Lu2ZnSb (Amm2)

This crystal was modelled from Y2ZnSb (Amm2) by replacing Y by Lu.

Method
r2SCAN: meta-GGA DFT (our DFT code), gave the structure
PBEsol: plane-wave DFT (our DFT code), relaxed for itself

Computing times, on virtual CPUs of a shared AMD EPYC server
Method | k-points | One run
r2SCAN (our DFT code) | 9×9×9 | 1.8 min on 1 CPU
PBEsol (our DFT code) | 9×9×9 | 62 s on 1 CPU
rSCAN (VASP) | 9×9×9 | not given
r2SCAN-L (VASP) | 9×9×9 | not given
HSE06 (our DFT code) | 7×7×7 | 1.7 min on 4 CPUs
HISS+SOC (our DFT code) | 7×7×7 | 5.8 min on 12 CPUs
One run is the wall time to compute the 4-atom cell from scratch, at fixed geometry with those k-points, plus any analysis of its bands, orbitals and charges, which differs between methods.

The plasma energy is the unscreened one, from the bands' slopes on the Fermi surface, which was sampled on a fine grid of its own, and not on the k-mesh. It is not the plasmon's energy, which is shifted by transitions between bands. Among metals that have been measured, Drude fits to optical data mostly come within 10% of such values for simple and noble metals. They are up to about 40% lower for transition metals and their compounds, and lower still for strongly correlated ones. The mean over directions is a root mean square. The resistivity is only the part that phonons cause in a perfect, ordered crystal, by the Boltzmann equation with harmonic phonons and no thermal expansion. In tests, half of 74 compounds measured 1.1 to 2 times r2SCAN's value, or 1.2 to 2.1 times PBEsol's, in part from their defects. A quarter measured more, carbides often several times as much, and a few about a third less than was computed. The mean over directions is the inverse of the mean conductivity, and is near a polycrystal's value.

Structure
The crystal is orthorhombic, Amm2 (No. 38), with a = 4.062 Å, b = 4.242 Å, c = 10.920 Å. Its sites are Zn 2a (0, 0, 0.2612); Lu 2a (0, 0, 0.0012), 2b (1/2, 0, 0.7154); Sb 2b (1/2, 0, 0.4346).

Properties
Property | r2SCAN | PBEsol
Formation energy (eV/atom) | −0.718 | −0.636
Volume per atom (Å³) | 23.52 | 22.85
Resistivity from phonons at 300 K (mean over directions), in μΩ cm | 34.1 | 35.9
Drude plasma energy (mean over directions), in eV | 3.56 | 3.42

It has no band gap in r2SCAN, and the states at the Fermi level are mainly Lu d. It has none in HSE06 or HISS+SOC either.

Stability
At 0 K, r2SCAN finds no imaginary vibration in a supercell of 108 atoms.